Crystal record: In2BSb3 (I-4m2)

This crystal was modelled from In2GaAs3 (I-4m2) by replacing As by Sb, then replacing Ga by B.

Structure relaxed by LDA in the program GPAW. Relaxed separately: the machine-learned potential PET-OMat-S.

Computing times, on virtual CPUs of a shared server
Method | k-points | One run
LDA (GPAW) | 9×9×9 | 9 min on 8 CPUs
PET-OMat-S | n/a | under 1 s on 1 CPU
One run is the wall time to compute the 6-atom cell from scratch, at fixed geometry with those k-points, plus any analysis of its bands, orbitals and charges, which differs between methods.

The density of states is a broadened average over interpolated bands, and can be 20% or more from the value at the Fermi level itself.

{"space_group": "I-4m2 (No. 119)", "abc_angstrom": [4.183, 4.183, 18.688], "angles": [90, 90, 90], "sites": [["B", "2a", 0, 0, 0], ["Sb", "2c", 0, 0.5, 0.25], ["Sb", "4f", 0.5, 0, 0.0623], ["In", "4e", 0, 0, 0.3431]]}

Property | Method and value
Formation energy (eV/atom) | LDA gives 0.276, PET-OMat-S gives 0.258
Volume per atom (Å³) | LDA gives 27.25, PET-OMat-S gives 29.67
Bulk modulus (GPa) | PET-OMat-S gives 49
Density of states at E_F (states/eV per atom) | LDA gives 0.12
Shear modulus (GPa) | PET-OMat-S gives 23
Highest phonon at Γ (cm⁻¹) | PET-OMat-S gives 439

It has no band gap in LDA.

At 0 K, local-orbital LDA in the program CP2K finds no imaginary vibration at the zone centre. In LDA it is unstable against its elements.